Relaxed structures: GdCuSn

In GdCuSn, every Sn atom was replaced by Al or Sb. Each began in the structure of GdCuSn, and the atoms and the lattice relaxed within its symmetry.

GdCuAl (P63mc), held on the lattice of GdCuSn, spin-polarized, relaxed in PBE (VASP):
{"group": "P6_3mc", "cell": {"a": 4.574, "c": 7.395}, "sites": [["Al", "2b", "1/3", "2/3", 0.2647], ["Cu", "2b", "1/3", "2/3", 0.7638], ["Gd", "2a", 0, 0, 0.0146]]}
